Relaxed structures: Gd2Tl

Films of Gd2Tl with (11-20) faces were cut to different thicknesses. Each has the bulk's composition, and bare surfaces. The in-plane lattice was held at the bulk's, and all atoms relaxed.

Gd2Tl (P63/mmc), spin-polarized, relaxed in PBEsol:
{"group": "P6_3/mmc", "cell": {"a": 5.367, "c": 6.662}, "sites": [["Gd", "2a", 0, 0, 0], ["Gd", "2c", "1/3", "2/3", 0.25], ["Tl", "2d", "1/3", "2/3", 0.75]]}

The (11-20) surface of Gd2Tl (P63/mmc), 5.4 Å film, spin-polarized, relaxed in PBEsol:
12
Lattice="6.662 0 0 0 9.2962 0 0 0 15.6836" pbc="T T F"
Gd 4.996 1.283 6.154
Gd 1.665 8.013 6.154
Tl 1.665 1.819 6.696
Tl 4.996 7.478 6.696
Gd 0 4.648 6.777
Gd 3.331 4.648 6.777
Gd 0 0 8.907
Gd 3.331 0 8.907
Tl 4.996 2.829 8.988
Tl 1.665 6.467 8.988
Gd 1.665 3.365 9.529
Gd 4.996 5.932 9.529
